Tetragonal Rb2NaBiF6 from first principles

This crystal was derived from Cs2NaBiF6 (P4/mmm; itself made from CsCaF3 by substitution) by replacing Cs by Rb.

How was it computed?
GPAW relaxed the cell in PBEsol, with GPAW's PBE PAW data sets, plane waves to 600 eV, Gaussian smearing of 0.02 eV. That geometry also served for the hybrid HSE06@PBE (GPAW). A copy was also relaxed with the machine-learned potential PET-MAD-S 1.6.

Computing times, on virtual CPUs of a shared server
Method | k-points | One run
PBEsol (GPAW) | 6×6×3 | 1.7 min on 2 CPUs
mBJ (VASP) | 6×6×3 | not given
HSE06@PBE (GPAW) | 3×3×2 | 85 s on 2 CPUs
PET-MAD-S 1.6 | n/a | under 1 s on 1 CPU
One run is the wall time to compute the 10-atom cell from scratch, at fixed geometry with those k-points, plus any analysis of its bands, orbitals and charges, which differs between methods.

A machine-learned potential finds that this structure, once disturbed, distorts and gains at least 6 meV per atom. Spin-orbit coupling is left out of the properties listed below, though the crystal holds Bi.

What does the calculation predict?
Property | PBEsol | HSE06@PBE | PET-MAD-S 1.6
Band gap (eV) | 3.20 | 4.48 | n/a
Formation energy (eV/atom) | −2.570 | n/a | −2.800
Volume per atom (Å³) | 19.20 | n/a | 18.85
Bulk modulus (GPa) | n/a | n/a | 38
Highest TO phonon at Γ (cm⁻¹) | 434 | n/a | 450

In PBEsol the gap is direct; the valence edge is mainly F p and Bi s; the conduction edge is mainly Bi p.

What is known of its stability?
At 0 K, PBEsol finds it unstable, with imaginary vibration at the zone centre (down to 78i cm⁻¹).

Where are the atoms?
The crystal is tetragonal (P4/mmm). Its primitive cell in extended XYZ format, in Å:
10
Lattice="4.5218 0 0 0 4.5218 0 0 0 9.3887" pbc="T T T"
F 2.261 2.261 7.18
F 0 2.261 0
F 2.261 0 0
F 2.261 2.261 2.208
F 0 2.261 4.694
F 2.261 0 4.694
Na 2.261 2.261 4.694
Rb 0 0 6.382
Rb 0 0 3.007
Bi 2.261 2.261 0

Rb has 4 F at 2.82 Å; Na has 6 F at 2.26 to 2.49 Å; Bi has 6 F at 2.21 to 2.26 Å.